Crystal record: InAl3P2Bi2 (Amm2)

InAl3P2Bi2 was modelled from InGa3P2As2 (Amm2; itself made from GaAs by substitution) by replacing As by Bi, then replacing Ga by Al.

How was it computed?
Structure relaxed by r2SCAN in our DFT code. Relaxed separately: the hybrid HSE06 (our DFT code), PBEsol (our DFT code) and the machine-learned potential PET-OMat-S.

Computing times, on virtual CPUs of a shared AMD EPYC server
Method | k-points | One run
r2SCAN (our DFT code) | 9×6×6 | 80 s on 1 CPU
PBEsol (our DFT code) | 9×6×6 | 65 s on 1 CPU
r2SCAN+D4 (VASP) | 9×6×6 | not given
HSE06 (our DFT code) | 9×6×6 | 49 s on 8 CPUs
PET-OMat-S | n/a | under 1 s on 1 CPU
One run is the wall time to compute the 8-atom cell from scratch, at fixed geometry with those k-points, plus any analysis of its bands, orbitals and charges, which differs between methods.

Spin-orbit coupling is left out of the properties listed below, though the crystal holds Bi. The formation energy's elemental references include orthorhombic P.

Where are the atoms?
Orthorhombic, Amm2 (No. 38), with a = 4.252 Å, b = 8.419 Å, c = 12.106 Å
P 2b (1/2, 0, 0.3646), 2b (1/2, 0, 0.8756)
Al 2a (0, 0, 0.9829), 4e (1/2, 0.251, 0.2663)
Bi 4d (0, 0.241, 0.1302)
In 2a (0, 0, 0.4840)

What does the calculation predict?
Property | r2SCAN | HSE06 | PBEsol | PET-OMat-S
Band gap (eV) | 0.20 | 0.41 | 0.00 | n/a
Formation energy (eV/atom) | −0.217 | −0.217 | −0.088 | −0.114
Volume per atom (Å³) | 27.08 | 26.96 | 26.84 | 27.89
Bulk modulus (GPa) | n/a | 60 | 56 | 50
Harmonic-mean electron mass (m_e) | n/a | 0.085 | n/a | n/a
Harmonic-mean hole mass (m_e) | n/a | 0.21 | n/a | n/a
Shear modulus (GPa) | n/a | 32 | 27 | 26
Debye temperature from elasticity (K) | n/a | 276 | 251 | 251

The r2SCAN gap is so narrow that the bands may be crossed or inverted. GAM in the program VASP disagrees on the formation energy, giving 0.402 eV/atom.

What is known of its stability?
At 0 K, r2SCAN finds no imaginary vibration at the zone centre.